Relaxed structures: VPd2Au

Films of VPd2Au with (11-20) faces were cut to different thicknesses. Each has the bulk's composition, and bare surfaces. Indices refer to the conventional cell of the ordered crystal (R3m). The in-plane lattice was held at the bulk's, and all atoms relaxed.

VPd2Au (R3m), relaxed in PBEsol:
{"group": "R3m", "cell": {"a": 2.753, "c": 27.039}, "sites": [["Au", "3a", 0, 0, 0.167], ["Pd", "3a", 0, 0, 0.4102], ["Pd", "3a", 0, 0, 0.5899], ["V", "3a", 0, 0, 0]]}

The (11-20) surface of VPd2Au (R3m), 4.1 Å film, relaxed in r2SCAN:
12
Lattice="9.2524 0.0063 0 -0.8338 4.7287 0 0 0 15.7529" pbc="T T F"
Pd 7.101 0.504 6.541
Au 4.366 1.483 6.462
Pd 1.329 4.32 6.549
V 8.804 2.4 6.791
Pd 1.805 1.993 7.876
Pd 6.556 2.826 7.876
Au 3.924 3.845 7.876
V -0.799 4.693 7.876
V 8.804 2.4 8.962
Pd 7.101 0.504 9.212
Pd 1.329 4.32 9.204
Au 4.366 1.483 9.291

The (11-20) surface of VPd2Au (R3m), 4.1 Å film, relaxed in PBEsol:
12
Lattice="9.1518 -0.0002 0 -0.828 4.6958 0 0 0 15.7529" pbc="T T F"
Pd 7.009 0.487 6.549
Au 4.314 1.468 6.479
Pd 1.32 4.289 6.561
V 8.71 2.373 6.783
Pd 1.802 1.98 7.876
Pd 6.476 2.795 7.876
Au 3.886 3.819 7.876
V -0.8 4.686 7.876
V 8.71 2.373 8.97
Pd 7.009 0.487 9.204
Pd 1.32 4.289 9.192
Au 4.314 1.468 9.274

The (11-20) surface of VPd2Au (R3m), 5.5 Å film, spin-polarized, relaxed in r2SCAN (doubtful):
16
Lattice="9.2524 0.0063 0 -0.8338 4.7287 0 0 0 17.1293" pbc="T T F"
Au 4.348 1.535 6.503
Pd 7.101 0.475 6.554
Pd 1.319 4.294 6.57
V 8.82 2.382 6.681
Au 3.93 3.912 7.736
Pd 1.826 1.969 7.79
Pd 6.576 2.792 7.812
V 0.008 0 7.959
V -0.409 2.364 9.17
Pd 6.993 0.428 9.317
Pd 1.409 4.334 9.339
Au 4.347 1.547 9.394
V 9.237 0.018 10.448
Pd 1.736 1.93 10.559
Pd 6.684 2.839 10.575
Au 3.932 3.899 10.627

The (11-20) surface of VPd2Au (R3m), 5.5 Å film, spin-polarized, relaxed in PBEsol:
16
Lattice="9.1518 -0.0002 0 -0.828 4.6958 0 0 0 17.1293" pbc="T T F"
Au 4.307 1.518 6.52
Pd 7.018 0.526 6.567
Pd 1.303 4.21 6.587
V 8.714 2.351 6.866
Au 3.88 3.882 7.738
Pd 1.837 1.912 7.796
Pd 6.474 2.82 7.822
V -0.813 4.688 7.978
V -0.399 2.34 9.152
Pd 6.888 0.473 9.307
Pd 1.423 4.26 9.334
Au 4.294 1.534 9.391
V 9.128 0.003 10.264
Pd 1.717 1.862 10.543
Pd 6.604 2.874 10.562
Au 3.893 3.866 10.609

The (11-20) surface of VPd2Au (R3m), 6.9 Å film, relaxed in r2SCAN:
20
Lattice="9.2524 0.0063 0 -0.8338 4.7287 0 0 0 18.5057" pbc="T T F"
Au 4.34 1.527 6.413
Pd 1.357 4.315 6.546
Pd 7.23 0.523 6.576
V 8.793 2.607 6.885
Au 3.928 3.909 7.717
Pd 1.77 1.945 7.795
Pd 6.521 2.784 7.818
V 8.447 4.57 7.934
Pd 7.007 0.389 9.253
Au 4.313 1.567 9.253
V 8.775 2.263 9.253
Pd 1.42 4.295 9.253
V 8.447 4.57 10.572
Pd 1.77 1.945 10.711
Pd 6.521 2.784 10.688
Au 3.928 3.909 10.789
V 8.793 2.607 11.621
Pd 7.23 0.523 11.929
Pd 1.357 4.315 11.96
Au 4.34 1.527 12.092

The (11-20) surface of VPd2Au (R3m), 6.9 Å film, relaxed in PBEsol:
20
Lattice="9.1518 -0.0002 0 -0.828 4.6958 0 0 0 18.5057" pbc="T T F"
Au 4.299 1.506 6.44
Pd 7.083 0.515 6.591
Pd 1.344 4.274 6.579
V 8.701 2.516 6.907
Au 3.883 3.871 7.738
Pd 1.785 1.932 7.809
Pd 6.451 2.777 7.837
V -0.807 4.581 7.946
Pd 6.923 0.398 9.253
Au 4.277 1.546 9.253
V 8.703 2.269 9.253
Pd 1.409 4.266 9.253
V -0.807 4.581 10.56
Pd 1.785 1.932 10.696
Pd 6.451 2.777 10.668
Au 3.883 3.871 10.768
V 8.701 2.516 11.599
Pd 7.083 0.515 11.915
Pd 1.344 4.274 11.927
Au 4.299 1.506 12.065

The (11-20) surface of VPd2Au (R3m), 8.3 Å film, relaxed in r2SCAN:
24
Lattice="9.2524 0.0063 0 -0.8338 4.7287 0 0 0 19.8822" pbc="T T F"
Au 4.346 1.531 6.442
Pd 7.164 0.504 6.531
Pd 1.275 4.284 6.538
V 8.816 2.4 6.884
Au 3.918 3.913 7.706
Pd 1.821 1.96 7.802
Pd 6.567 2.807 7.816
V -0.817 4.71 7.939
V 8.831 2.349 9.162
Pd 7.045 0.418 9.256
Au 4.35 1.574 9.257
Pd 1.37 4.32 9.265
Pd 1.787 1.956 10.617
Pd 6.628 2.782 10.626
Au 3.933 3.939 10.625
V 8.414 4.713 10.721
V -0.4 2.346 11.943
Pd 6.984 0.442 12.066
Pd 1.405 4.324 12.081
Au 4.334 1.549 12.176
V 9.232 0.036 12.998
Pd 1.692 1.92 13.344
Pd 6.747 2.869 13.352
Au 3.929 3.895 13.44

The (11-20) surface of VPd2Au (R3m), 8.3 Å film, relaxed in PBEsol:
24
Lattice="9.1518 -0.0002 0 -0.828 4.6958 0 0 0 19.8822" pbc="T T F"
Au 4.297 1.516 6.469
Pd 7.058 0.5 6.563
Pd 1.271 4.247 6.575
V 8.72 2.364 6.907
Au 3.875 3.883 7.729
Pd 1.811 1.934 7.827
Pd 6.491 2.794 7.841
V -0.813 4.685 7.98
V 8.735 2.329 9.216
Pd 6.938 0.423 9.262
Au 4.302 1.561 9.259
Pd 1.385 4.278 9.272
Pd 1.799 1.93 10.61
Pd 6.524 2.771 10.62
Au 3.888 3.909 10.623
V 8.321 4.677 10.666
V -0.399 2.337 11.903
Pd 6.905 0.446 12.041
Pd 1.397 4.282 12.056
Au 4.289 1.535 12.153
V 9.134 0.016 12.975
Pd 1.685 1.899 13.307
Pd 6.644 2.848 13.32
Au 3.883 3.864 13.413
